Monoclinic LiAuP2 from first principles

The starting structure is a calculated one from the Alexandria database (agm003263105).

Method
Structure relaxed by PBEsol in the program VASP. Also run on that structure: the hybrid HSE06 (VASP) and r2SCAN (GPAW). Relaxed separately: the machine-learned potential MACE-MPA-0.

Computing times, on virtual CPUs of a shared Intel Xeon server
Method | k-points | One run
PBEsol (VASP) | 5×5×6 | not given
r2SCAN (GPAW) | 5×5×6 | 2.6 min on 2 CPUs
CAM-B3LYP (VASP) | 3×3×3 | not given
HSE06 (VASP) | 3×3×3 | not given
MACE-MPA-0 | n/a | under 1 s on 1 CPU
One run is the wall time to compute the 8-atom cell from scratch, at fixed geometry with those k-points, plus any analysis of its bands, orbitals and charges, which differs between methods.

The formation energy's elemental references include orthorhombic P. A review of the runs doubts the band gap from CAM-B3LYP (VASP), as the step to a band edge, which was taken from another method's bands, may not hold here.

Structure
The crystal is monoclinic (Cc). Its primitive cell in extended XYZ format, in Å:
8
Lattice="3.1754 -4.7321 0.0049 3.1754 4.7321 0.0049 -2.8133 0 4.5474" pbc="T T T"
Li 0.361 -2.92 4.543
Li 1.768 2.92 2.27
P 2.526 -0.989 1.641
P 1.119 0.989 3.915
P 2.01 -1.029 3.769
P 3.417 1.029 1.495
Au -0.883 0.866 2.657
Au 0.524 -0.866 0.384

Properties
Band gap (eV): PBEsol gives 0.13, HSE06 gives 0.67, r2SCAN gives 0.39
Formation energy (eV/atom): PBEsol gives −0.371, MACE-MPA-0 gives −0.343
Volume per atom (Å³): PBEsol gives 17.10, MACE-MPA-0 gives 18.22
Bulk modulus (GPa): MACE-MPA-0 gives 51
Harmonic-mean electron mass (m_e): r2SCAN gives 0.397
Harmonic-mean hole mass (m_e): r2SCAN gives 0.33

CAM-B3LYP typically makes a semiconductor's gap 2.5 eV too wide. The hybrid CAM-B3LYP in the program VASP disagrees on the band gap, giving 3.07 eV.

Stability
At 0 K, MACE-MPA-0 finds no imaginary vibration in a supercell of 64 atoms.